Relaxed structures: CdZnO2

One point defect at a time was put into CdZnO2: O vacancy (next to 1 Cd and 3 Zn); Cd vacancy. The perfect cell has 36 atoms. Its lattice was held, and the atoms relaxed.

A neutral O vacancy (next to 1 Cd and 3 Zn) in CdZnO2 (P3m1), 36-atom cell, relaxed in PBE (VASP):
{"group": "R3m", "cell": {"a": 10.329, "c": 17.105}, "sites": [["Cd", "3a", 0, 0, 0.1631], ["Cd", "3a", 0, 0, 0.5013], ["Cd", "3a", 0, 0, 0.8044], ["Cd", "18c", 0.0004, 0.331, 0.8322], ["O", "3a", 0, 0, 0.0337], ["O", "3a", 0, 0, 0.3702], ["O", "9b", 0.2106, 0.1053, 0.8804], ["O", "9b", 0.2203, 0.1101, 0.2186], ["O", "9b", 0.2217, 0.4434, 0.2207], ["O", "18c", 0.0022, 0.3379, 0.7007], ["Zn", "9b", 0.2103, 0.4205, 0.3341], ["Zn", "9b", 0.2169, 0.1085, 0.9953], ["Zn", "9b", 0.221, 0.1105, 0.3335]]}

A neutral Cd vacancy in CdZnO2 (P3m1), 36-atom cell, spin-polarized, relaxed in PBE (VASP):
{"group": "R3m", "cell": {"a": 10.329, "c": 17.105}, "sites": [["Cd", "3a", 0, 0, 0.168], ["Cd", "3a", 0, 0, 0.5008], ["Cd", "18c", 0.0008, 0.3246, 0.8303], ["O", "3a", 0, 0, 0.0377], ["O", "3a", 0, 0, 0.3684], ["O", "3a", 0, 0, 0.6835], ["O", "9b", 0.2186, 0.4371, 0.2133], ["O", "9b", 0.22, 0.11, 0.8868], ["O", "9b", 0.2217, 0.4434, 0.8854], ["O", "18c", 0.0001, 0.3325, 0.6998], ["Zn", "9b", 0.2181, 0.109, 0.9995], ["Zn", "9b", 0.22, 0.11, 0.6636], ["Zn", "9b", 0.2222, 0.4444, 0.0009]]}
